Relaxed structures: FeCl2

Biaxial strain was applied to FeCl2 in the (0001) plane. Positive strain is tensile. The atoms and the rest of the lattice relaxed, so that the only stress is the imposed one.

FeCl2 (R-3m), -0.75% biaxial strain in the (0001) plane, spin-polarized, relaxed in rev-vdW-DF2 (VASP):
{"group": "R-3m", "cell": {"a": 3.444, "c": 17.628}, "sites": [["Cl", "6c", 0, 0, 0.2528], ["Fe", "3a", 0, 0, 0]]}

FeCl2 (R-3m), +0.75% biaxial strain in the (0001) plane, spin-polarized, relaxed in rev-vdW-DF2 (VASP):
{"group": "R-3m", "cell": {"a": 3.497, "c": 17.456}, "sites": [["Cl", "6c", 0, 0, 0.2533], ["Fe", "3a", 0, 0, 0]]}

FeCl2 (R-3m), +1.5% biaxial strain in the (0001) plane, spin-polarized, relaxed in rev-vdW-DF2 (VASP):
{"group": "R-3m", "cell": {"a": 3.523, "c": 17.37}, "sites": [["Cl", "6c", 0, 0, 0.2536], ["Fe", "3a", 0, 0, 0]]}

FeCl2 (R-3m), +1.5% biaxial strain in the (0001) plane, other dimensions held, spin-polarized, relaxed in rev-vdW-DF2 (VASP):
{"group": "R-3m", "cell": {"a": 3.523, "c": 17.542}, "sites": [["Cl", "6c", 0, 0, 0.2542], ["Fe", "3a", 0, 0, 0]]}
